Relaxed structures: HfTaMoC3

A uniaxial stress strained HfTaMoC3 along [11-20]. Positive strain is tensile. Indices refer to the conventional cell of the ordered crystal (P-3m1). The atoms and the rest of the lattice relaxed, so that the only stress is the imposed one.

HfTaMoC3 (P-3m1), unstable to distortion according to a learned potential, relaxed in r2SCAN (VASP):
{"group": "P-3m1", "cell": {"a": 3.179, "c": 15.48}, "sites": [["C", "1a", 0, 0, 0], ["C", "1b", 0, 0, 0.5], ["C", "2d", "1/3", "2/3", 0.1589], ["C", "2d", "1/3", "2/3", 0.6771], ["Hf", "2d", "1/3", "2/3", 0.4136], ["Mo", "2d", "1/3", "2/3", 0.9168], ["Ta", "2c", 0, 0, 0.2405]]}

HfTaMoC3 (P-3m1), unstable to distortion according to a learned potential, relaxed in PBEsol (GPAW):
{"group": "P-3m1", "cell": {"a": 3.161, "c": 15.39}, "sites": [["C", "1a", 0, 0, 0], ["C", "1b", 0, 0, 0.5], ["C", "2d", "1/3", "2/3", 0.1575], ["C", "2d", "1/3", "2/3", 0.6781], ["Hf", "2d", "1/3", "2/3", 0.413], ["Mo", "2d", "1/3", "2/3", 0.9176], ["Ta", "2c", 0, 0, 0.2397]]}

HfTaMoC3 (P-3m1), -0.75% uniaxial strain along [11-20], relaxed in r2SCAN (VASP):
{"group": "C2/m", "cell": {"a": 5.513, "b": 3.155, "c": 15.514, "beta": 90.08}, "sites": [["C", "2a", 0, 0, 0], ["C", "2c", 0, 0, 0.5], ["C", "4i", 0.1665, 0.5, 0.1591], ["C", "4i", 0.1668, 0.5, 0.677], ["Hf", "4i", 0.1667, 0.5, 0.4137], ["Mo", "4i", 0.1666, 0.5, 0.9168], ["Ta", "4i", 0.0002, 0, 0.7593]]}

HfTaMoC3 (P-3m1), -0.75% uniaxial strain along [11-20], relaxed in PBEsol (GPAW):
{"group": "C2/m", "cell": {"a": 5.483, "b": 3.137, "c": 15.426, "beta": 90.11}, "sites": [["C", "2a", 0, 0, 0], ["C", "2c", 0, 0, 0.5], ["C", "4i", 0.1663, 0.5, 0.1577], ["C", "4i", 0.1668, 0.5, 0.678], ["Hf", "4i", "1/6", 0.5, 0.4131], ["Mo", "4i", 0.1671, 0.5, 0.9176], ["Ta", "4i", 0.0002, 0, 0.7601]]}

HfTaMoC3 (P-3m1), -1.5% uniaxial strain along [11-20], relaxed in r2SCAN (VASP):
{"group": "C2/m", "cell": {"a": 5.52, "b": 3.131, "c": 15.55, "beta": 90.16}, "sites": [["C", "2a", 0, 0, 0], ["C", "2c", 0, 0, 0.5], ["C", "4i", 0.1663, 0.5, 0.1592], ["C", "4i", 0.1669, 0.5, 0.6769], ["Hf", "4i", 0.1667, 0.5, 0.4138], ["Mo", "4i", 0.1668, 0.5, 0.9168], ["Ta", "4i", 0.0004, 0, 0.759]]}

HfTaMoC3 (P-3m1), -1.5% uniaxial strain along [11-20], relaxed in PBEsol (GPAW):
{"group": "C2/m", "cell": {"a": 5.49, "b": 3.113, "c": 15.463, "beta": 90.24}, "sites": [["C", "2a", 0, 0, 0], ["C", "2c", 0, 0, 0.5], ["C", "4i", 0.1659, 0.5, 0.1578], ["C", "4i", 0.167, 0.5, 0.6779], ["Hf", "4i", 0.1666, 0.5, 0.4132], ["Mo", "4i", 0.1679, 0.5, 0.9176], ["Ta", "4i", 0.0003, 0, 0.7599]]}

HfTaMoC3 (P-3m1), -2.25% uniaxial strain along [11-20], relaxed in r2SCAN (VASP):
{"group": "C2/m", "cell": {"a": 5.527, "b": 3.107, "c": 15.586, "beta": 90.27}, "sites": [["C", "2a", 0, 0, 0], ["C", "2c", 0, 0, 0.5], ["C", "4i", 0.1658, 0.5, 0.1594], ["C", "4i", 0.1672, 0.5, 0.6769], ["Hf", "4i", 0.1667, 0.5, 0.4139], ["Mo", "4i", 0.168, 0.5, 0.9168], ["Ta", "4i", 0.0006, 0, 0.7588]]}

HfTaMoC3 (P-3m1), -2.25% uniaxial strain along [11-20], relaxed in PBEsol (GPAW):
{"group": "C2/m", "cell": {"a": 5.498, "b": 3.09, "c": 15.502, "beta": 90.38}, "sites": [["C", "2a", 0, 0, 0], ["C", "2c", 0, 0, 0.5], ["C", "4i", 0.1652, 0.5, 0.158], ["C", "4i", 0.1674, 0.5, 0.6778], ["Hf", "4i", 0.1665, 0.5, 0.4133], ["Mo", "4i", 0.1696, 0.5, 0.9177], ["Ta", "4i", 0.0006, 0, 0.7597]]}

HfTaMoC3 (P-3m1), -2.25% uniaxial strain along [11-20], other dimensions held, relaxed in r2SCAN (VASP):
{"group": "C2/m", "cell": {"a": 5.505, "b": 3.107, "c": 15.479, "beta": 90.0}, "sites": [["C", "2a", 0, 0, 0], ["C", "2c", 0, 0, 0.5], ["C", "4i", 0.1668, 0.5, 0.8232], ["C", "4i", 0.1668, 0.5, 0.3408], ["Hf", "4i", 0.167, 0.5, 0.0862], ["Mo", "4i", 0.1654, 0.5, 0.5831], ["Ta", "4i", 0.0005, 0, 0.7411]]}

HfTaMoC3 (P-3m1), -2.25% uniaxial strain along [11-20], other dimensions held, relaxed in PBEsol (GPAW):
{"group": "C2/m", "cell": {"a": 5.475, "b": 3.09, "c": 15.39, "beta": 90.0}, "sites": [["C", "2a", 0, 0, 0], ["C", "2c", 0, 0, 0.5], ["C", "4i", 0.1664, 0.5, 0.3422], ["C", "4i", 0.167, 0.5, 0.8222], ["Hf", "4i", 0.1669, 0.5, 0.0868], ["Mo", "4i", 0.1666, 0.5, 0.5822], ["Ta", "4i", 0.0004, 0, 0.7402]]}
